Relaxed structures: HfZrSnO6

In HfZrSnO6, every O atom was replaced by S or Se. Each began in the structure of HfZrSnO6, and the atoms and the lattice relaxed within its symmetry.

HfZrSnS6 (P3m1), unstable to distortion according to a learned potential, relaxed in PBE (VASP):
{"group": "P3m1", "cell": {"a": 4.474, "c": 11.331}, "sites": [["Hf", "1c", "2/3", "1/3", 0.6597], ["S", "1a", 0, 0, 0.3026], ["S", "1a", 0, 0, 0.6929], ["S", "1b", "1/3", "2/3", 0.1129], ["S", "1b", "1/3", "2/3", 0.5874], ["S", "1c", "2/3", "1/3", 0.4217], ["S", "1c", "2/3", "1/3", 0.8844], ["Sn", "1a", 0, 0, 0.999], ["Zr", "1b", "1/3", "2/3", 0.3394]]}

HfZrSnSe6 (P3m1), unstable to distortion according to a learned potential, relaxed in PBE (VASP):
{"group": "P3m1", "cell": {"a": 4.719, "c": 11.922}, "sites": [["Hf", "1c", "2/3", "1/3", 0.6619], ["Se", "1a", 0, 0, 0.3039], ["Se", "1a", 0, 0, 0.6944], ["Se", "1b", "1/3", "2/3", 0.1134], ["Se", "1b", "1/3", "2/3", 0.586], ["Se", "1c", "2/3", "1/3", 0.4212], ["Se", "1c", "2/3", "1/3", 0.884], ["Sn", "1a", 0, 0, 0.9985], ["Zr", "1b", "1/3", "2/3", 0.3366]]}
